Computed properties of YSc2In3N6 (I4mm)

YSc2In3N6 was derived from YSc2In3N6 (P4mm; itself made from ScN by substitution) by rearranging the Sc and Y atoms into a pattern of space group I4mm.

PBEsol: plane-wave DFT, gave the structure
HSE06: hybrid DFT, at the PBEsol geometry
PET-OMAD-S: machine-learned potential, relaxed for itself

Computing times, on virtual CPUs of a shared Intel Xeon (Granite Rapids) server
Method | k-points | One run
PBEsol | 5×5×5 | 3.7 min on 1 CPU
r2SCAN | 5×5×5 | 1.8 min on 1 CPU
HSE06 | 3×3×3 | 3.2 min on 4 CPUs
PET-OMAD-S | n/a | under 1 s on 1 CPU
One run is the wall time to compute the 24-atom cell from scratch, at fixed geometry with those k-points, plus any analysis of its bands, orbitals and charges, which differs between methods.

The HSE06 k-mesh misses a band edge, which was reached by a step of 0.23 eV along the PBEsol bands.

The crystal is tetragonal, I4mm (No. 107), with a = 4.644 Å, c = 27.668 Å. Its sites are N 4b (0, 1/2, 0.0820), 2a (0, 0, 0.1666), 2a (0, 0, 0.6635), 4b (0, 1/2, 0.2499), 2a (0, 0, 0.3299), 2a (0, 0, 0.8379), 4b (0, 1/2, 0.4210), 2a (0, 0, 0.9982), 2a (0, 0, 0.5003); Sc 2a (0, 0, 0.2489), 2a (0, 0, 0.9198), 4b (0, 1/2, 0.0007); Y 2a (0, 0, 0.7497), 2a (0, 0, 0.4164); In 2a (0, 0, 0.0819), 2a (0, 0, 0.5816), 4b (0, 1/2, 0.1649), 4b (0, 1/2, 0.3342).

Band gap (eV): PBEsol gives 0.53, HSE06 gives 1.61
Formation energy (eV/atom): PBEsol gives −0.863, PET-OMAD-S gives −0.886
Volume per atom (Å³): PBEsol gives 12.43, PET-OMAD-S gives 12.43
Bulk modulus (GPa): PET-OMAD-S gives 177

In PBEsol the gap is nearly direct in this ordered cell; the valence edge is mainly N p; the conduction edge is mainly Sc d and Y d.

At 0 K, PET-OMAD-S finds no imaginary vibration at the zone centre. In PBEsol another ordering, of space group P4mm, lies 4 meV/atom lower.